Relaxed structures from a DFT study of GaN (P63mc) with O on 2.78% of the N sites (1.2×10²¹ cm⁻³); periodic array of neutral dopants, at the undoped r2SCAN lattice

They can include metastable forms, forms that only their symmetry keeps from distorting, and reference structures, such as a clean host or a free molecule. Many lattices were held, and may come from another functional.

A doped cell (36 Ga, 35 N and 1 O atoms), relaxed in r2SCAN on the undoped crystal's lattice:
72
Lattice="4.7758 -8.2719 0 -4.7758 -8.2719 0 0 0 -10.3689" pbc="T T T"
O -0.001 -14.706 -8.42
N -1.593 -11.955 -8.421
N 1.594 -11.957 -8.42
N -3.192 -9.188 -8.419
N 0 -9.191 -8.415
N 3.191 -9.189 -8.421
N -1.598 -6.429 -8.419
N 1.599 -6.428 -8.421
N -0.001 -3.677 -8.417
Ga 0 -12.802 -7.752
Ga -1.592 -10.109 -7.776
Ga 1.591 -10.111 -7.777
Ga -3.128 -7.386 -7.75
Ga 0.002 -7.353 -7.776
Ga 3.129 -7.385 -7.753
Ga -1.587 -4.593 -7.77
Ga 1.588 -4.592 -7.77
Ga -0.001 -1.845 -7.77
N -0.001 -12.872 -5.823
N -1.593 -10.109 -5.826
N 1.592 -10.11 -5.827
N -3.189 -7.351 -5.822
N 0 -7.353 -5.826
N 3.189 -7.35 -5.824
N -1.592 -4.595 -5.822
N 1.592 -4.595 -5.822
N 0 -1.839 -5.822
Ga 0 -14.705 -5.174
Ga -1.599 -11.945 -5.18
Ga 1.598 -11.946 -5.18
Ga -3.186 -9.197 -5.178
Ga 0 -9.191 -5.182
Ga 3.185 -9.198 -5.179
Ga -1.588 -6.43 -5.178
Ga 1.587 -6.43 -5.179
Ga 0 -3.677 -5.181
N 0.001 -14.706 -3.224
N -1.593 -11.947 -3.231
N 1.593 -11.948 -3.231
N -3.184 -9.191 -3.228
N -0.001 -9.191 -3.231
N 3.184 -9.192 -3.23
N -1.591 -6.434 -3.228
N 1.591 -6.433 -3.23
N 0 -3.677 -3.231
Ga 0 -12.861 -2.6
Ga -1.59 -10.109 -2.592
Ga 1.59 -10.109 -2.593
Ga -3.178 -7.356 -2.596
Ga 0.001 -7.355 -2.592
Ga 3.178 -7.356 -2.6
Ga -1.59 -4.594 -2.593
Ga 1.591 -4.594 -2.593
Ga 0 -1.841 -2.593
N 0 -12.866 -0.634
N -1.592 -10.109 -0.638
N 1.591 -10.11 -0.639
N -3.182 -7.353 -0.629
N 0 -7.354 -0.638
N 3.182 -7.355 -0.633
N -1.591 -4.596 -0.641
N 1.591 -4.594 -0.64
N 0 -1.839 -0.641
Ga -0.001 -14.705 -0.079
Ga -1.598 -11.946 -0.008
Ga 1.598 -11.946 -0.007
Ga -3.186 -9.197 -0.005
Ga 0 -9.191 -0.002
Ga 3.185 -9.198 -0.007
Ga -1.586 -6.429 -0.005
Ga 1.587 -6.429 -0.007
Ga 0 -3.677 -0.003
